Relaxed structures: BaCoTe2O8

Films of BaCoTe2O8 with (100) faces were cut to different thicknesses. Each has the bulk's composition, and bare surfaces. Indices refer to the conventional cell of the ordered crystal (C2/m). The in-plane lattice was held at the bulk's, and all atoms relaxed.

BaCoTe2O8 (C2/m), spin-polarized, relaxed in PBEsol:
{"group": "C2/m", "cell": {"a": 8.477, "b": 5.828, "c": 7.774, "beta": 94.33}, "sites": [["Ba", "2a", 0, 0, 0], ["Co", "2c", 0, 0, 0.5], ["O", "4i", 0.1951, 0.5, 0.084], ["O", "4i", 0.2242, 0, 0.5109], ["O", "8j", 0.001, 0.2381, 0.6955], ["Te", "4i", 0.1252, 0.5, 0.3019]]}

The (100) surface of BaCoTe2O8 (C2/m), 4.2 Å film, spin-polarized, relaxed in r2SCAN:
12
Lattice="7.9093 0 0 0 5.8297 0 0 0 16.7893" pbc="T T F"
O 4.228 2.915 6.745
O 1.071 0 7.061
Te 2.885 0 7.238
O 5.68 1.523 8.349
O 5.68 4.307 8.349
O 2.883 1.523 8.44
Ba 0.327 2.915 8.395
Co 4.281 2.915 8.395
O 2.883 4.307 8.44
Te 5.678 0 9.551
O 7.492 0 9.728
O 4.335 2.915 10.044

The (100) surface of BaCoTe2O8 (C2/m), 4.2 Å film, spin-polarized, relaxed in PBEsol:
12
Lattice="7.7748 0 0 0 5.8275 0 0 0 16.7893" pbc="T T F"
O 4.082 2.914 6.746
O 1.038 0 7.054
Te 2.855 0 7.276
O 5.597 1.528 8.294
O 5.597 4.3 8.294
Ba 0.321 2.914 8.395
Co 4.209 2.914 8.395
O 2.82 1.528 8.495
O 2.82 4.3 8.495
Te 5.563 0 9.513
O 7.379 0 9.735
O 4.335 2.914 10.044

The (100) surface of BaCoTe2O8 (C2/m), 8.4 Å film, spin-polarized, relaxed in r2SCAN:
24
Lattice="7.9093 0 0 0 5.8297 0 0 0 21.014" pbc="T T F"
O 4.295 2.915 6.753
O 0.84 0 7.243
Te 2.672 0 7.292
Ba 0.382 2.915 8.4
Co 4.222 2.915 8.35
O 2.814 1.492 8.465
O 5.809 1.499 8.483
O 2.814 4.337 8.465
O 5.809 4.33 8.483
Te 5.92 0 9.537
O 7.618 0 10.171
O 4.339 2.915 10.265
O 4.55 0 10.749
O 1.271 2.915 10.843
Te 2.97 2.915 11.477
O 3.08 1.415 12.531
O 6.075 1.423 12.549
O 3.08 4.414 12.531
O 6.075 4.407 12.549
Ba 0.598 0 12.614
Co 4.668 0 12.664
Te 6.217 2.915 13.722
O 0.14 2.915 13.771
O 4.594 0 14.261

The (100) surface of BaCoTe2O8 (C2/m), 8.4 Å film, spin-polarized, relaxed in PBEsol:
24
Lattice="7.7748 0 0 0 5.8275 0 0 0 21.014" pbc="T T F"
O 4.196 2.914 6.759
O 0.824 0 7.217
Te 2.66 0 7.318
Ba 0.388 2.914 8.404
Co 4.159 2.914 8.369
O 2.761 1.505 8.504
O 5.72 1.512 8.469
O 2.761 4.322 8.504
O 5.72 4.315 8.469
Te 5.817 0 9.536
O 7.525 0 10.174
O 4.317 2.914 10.269
O 4.421 0 10.745
O 1.213 2.914 10.84
Te 2.922 2.914 11.477
O 3.018 1.401 12.545
O 5.978 1.408 12.51
O 3.018 4.426 12.545
O 5.978 4.419 12.51
Ba 0.575 0 12.61
Co 4.58 0 12.645
Te 6.078 2.914 13.696
O 0.139 2.914 13.797
O 4.543 0 14.254

The (100) surface of BaCoTe2O8 (C2/m), 8.4 Å film, spin-polarized, relaxed in HSE06:
24
Lattice="7.9418 0 0 0 5.847 0 0 0 21.014" pbc="T T F"
O 4.43 2.923 6.746
O 0.876 0 7.177
Te 2.697 0 7.211
Co 4.264 2.923 8.316
O 2.858 1.497 8.356
Ba 0.416 2.923 8.358
O 2.858 4.35 8.356
O 5.868 1.492 8.518
O 5.868 4.355 8.518
Te 5.971 0 9.56
O 7.645 0 10.227
O 4.301 2.923 10.24
O 4.625 0 10.774
O 1.281 2.923 10.787
Te 2.955 2.923 11.454
O 3.058 1.432 12.496
O 3.058 4.415 12.496
Ba 0.568 0 12.656
Co 4.662 0 12.698
O 6.068 1.427 12.657
O 6.068 4.42 12.657
O 0.108 2.923 13.837
Te 6.229 2.923 13.803
O 4.496 0 14.268

The (100) surface of BaCoTe2O8 (C2/m), 12.7 Å film, spin-polarized, relaxed in r2SCAN:
36
Lattice="7.9093 0 0 0 5.8297 0 0 0 25.2386" pbc="T T F"
O 4.186 2.915 6.728
O 0.791 0 7.252
Te 2.622 0 7.315
Co 4.179 2.915 8.326
O 5.781 1.518 8.398
Ba 0.34 2.915 8.415
O 5.781 4.311 8.398
O 2.764 1.496 8.487
O 2.764 4.334 8.487
Te 5.89 0 9.437
O 7.568 0 10.128
O 4.317 2.915 10.254
O 4.558 0 10.679
O 1.202 2.915 10.919
Te 2.94 2.915 11.465
O 3.06 1.435 12.538
O 3.06 4.395 12.538
Ba 0.653 0 12.619
Co 4.608 0 12.619
O 6.156 1.435 12.701
O 6.156 4.395 12.701
Te 6.276 2.915 13.773
O 0.105 2.915 14.319
O 4.658 0 14.56
O 4.9 2.915 14.985
O 1.648 0 15.11
Te 3.327 0 15.802
O 3.435 1.518 16.841
O 6.452 1.496 16.752
Ba 0.966 2.915 16.824
O 3.435 4.311 16.841
O 6.452 4.334 16.752
Co 5.037 2.915 16.913
Te 6.594 0 17.924
O 0.515 0 17.986
O 5.03 2.915 18.51

The (100) surface of BaCoTe2O8 (C2/m), 12.7 Å film, spin-polarized, relaxed in PBEsol:
36
Lattice="7.7748 0 0 0 5.8275 0 0 0 25.2386" pbc="T T F"
O 4.09 2.914 6.748
O 0.813 0 7.244
Te 2.647 0 7.37
O 5.718 1.538 8.391
Ba 0.378 2.914 8.429
Co 4.149 2.914 8.355
O 5.718 4.29 8.391
O 2.747 1.505 8.559
O 2.747 4.322 8.559
Te 5.811 0 9.444
O 7.501 0 10.137
O 4.339 2.914 10.265
O 4.481 0 10.737
O 1.172 2.914 10.919
Te 2.924 2.914 11.46
O 3.026 1.414 12.545
O 3.026 4.413 12.545
Ba 0.642 0 12.619
Co 4.53 0 12.619
O 6.033 1.414 12.694
O 6.033 4.413 12.694
Te 6.136 2.914 13.779
O 0.112 2.914 14.32
O 4.578 0 14.502
O 4.72 2.914 14.974
O 1.558 0 15.102
Te 3.248 0 15.794
O 6.312 1.505 16.679
O 6.312 4.322 16.679
O 3.341 1.538 16.848
Ba 0.907 2.914 16.81
O 3.341 4.29 16.848
Co 4.91 2.914 16.883
Te 6.413 0 17.869
O 0.471 0 17.995
O 4.97 2.914 18.491

The (100) surface of BaCoTe2O8 (C2/m), 12.7 Å film, spin-polarized, relaxed in HSE06:
36
Lattice="7.9418 0 0 0 5.847 0 0 0 25.2386" pbc="T T F"
O 4.385 2.923 6.661
O 0.874 0 7.118
Te 2.695 0 7.163
Co 4.267 2.923 8.233
O 2.854 1.5 8.306
Ba 0.416 2.923 8.296
O 2.854 4.347 8.306
O 5.886 1.505 8.386
O 5.886 4.341 8.386
Te 5.988 0 9.417
O 7.643 0 10.132
O 4.31 2.923 10.173
O 4.666 0 10.638
O 1.25 2.923 10.778
Te 2.954 2.923 11.38
O 3.052 1.455 12.445
O 3.052 4.392 12.445
Ba 0.656 0 12.619
Co 4.627 0 12.619
O 6.202 1.455 12.794
O 6.202 4.392 12.794
Te 6.3 2.923 13.859
O 0.063 2.923 14.46
O 4.588 0 14.6
O 1.611 0 15.106
O 4.944 2.923 15.065
Te 3.266 0 15.821
O 3.368 1.505 16.853
O 6.4 1.5 16.932
Ba 0.896 2.923 16.942
O 3.368 4.341 16.853
O 6.4 4.347 16.932
Co 4.987 2.923 17.005
O 0.438 0 18.121
Te 6.559 0 18.076
O 4.869 2.923 18.578
